Relaxed structures: Ti2C

In Ti2C, every Ti atom was replaced by Ge, Nb or Ta. Each began in the structure of Ti2C, and the atoms and the lattice relaxed within its symmetry.

Ge2C (Fd-3m), relaxed in PBE:
{"group": "Fd-3m", "origin": 2, "cell": {"a": 8.974}, "sites": [["C", "16d", 0, 0, 0.5], ["Ge", "32e", 0.0048, 0.0048, 0.7452]]}

Nb2C (Fd-3m), unstable to distortion according to a learned potential, relaxed in PBE:
{"group": "Fd-3m", "origin": 2, "cell": {"a": 8.806}, "sites": [["C", "16d", 0, 0, 0.5], ["Nb", "32e", 0.0018, 0.0018, 0.7482]]}

Ta2C (Fd-3m), relaxed in PBE:
{"group": "Fd-3m", "origin": 2, "cell": {"a": 8.762}, "sites": [["C", "16d", 0, 0, 0.5], ["Ta", "32e", 0.0005, 0.0005, 0.7495]]}
